Relaxed structures: HfPtS4

Biaxial strain was applied to HfPtS4 in the (001) plane. Positive strain is tensile. Indices refer to the conventional cell of the ordered crystal (P2/m). On the hexagonal axes of the simpler crystal in which Hf and Pt aren't told apart, (001) is of the type {10-10}. The atoms and the rest of the lattice relaxed, so that the only stress is the imposed one.

HfPtS4 (P2/m), -0.8% biaxial strain in the (001) plane, relaxed in PBE+D3(BJ):
{"group": "P2/m", "cell": {"a": 5.59, "b": 3.567, "c": 5.904, "beta": 91.94}, "sites": [["Hf", "1f", 0, 0.5, 0.5], ["Pt", "1a", 0, 0, 0], ["S", "2m", 0.2665, 0, 0.6806], ["S", "2n", 0.2493, 0.5, 0.15]]}

HfPtS4 (P2/m), +0.8% biaxial strain in the (001) plane, relaxed in PBE+D3(BJ):
{"group": "P2/m", "cell": {"a": 5.68, "b": 3.624, "c": 5.86, "beta": 92.51}, "sites": [["Hf", "1f", 0, 0.5, 0.5], ["Pt", "1a", 0, 0, 0], ["S", "2m", 0.2619, 0, 0.6806], ["S", "2n", 0.2446, 0.5, 0.1491]]}

HfPtS4 (P2/m), +1.6% biaxial strain in the (001) plane, relaxed in PBE+D3(BJ):
{"group": "P2/m", "cell": {"a": 5.724, "b": 3.653, "c": 5.841, "beta": 92.79}, "sites": [["Hf", "1f", 0, 0.5, 0.5], ["Pt", "1a", 0, 0, 0], ["S", "2m", 0.2596, 0, 0.6806], ["S", "2n", 0.2422, 0.5, 0.1487]]}

HfPtS4 (P2/m), +1.6% biaxial strain in the (001) plane, other dimensions held, relaxed in PBE+D3(BJ):
{"group": "P2/m", "cell": {"a": 5.725, "b": 3.653, "c": 5.881, "beta": 92.25}, "sites": [["Hf", "1f", 0, 0.5, 0.5], ["Pt", "1a", 0, 0, 0], ["S", "2m", 0.2584, 0, 0.6793], ["S", "2n", 0.241, 0.5, 0.1474]]}
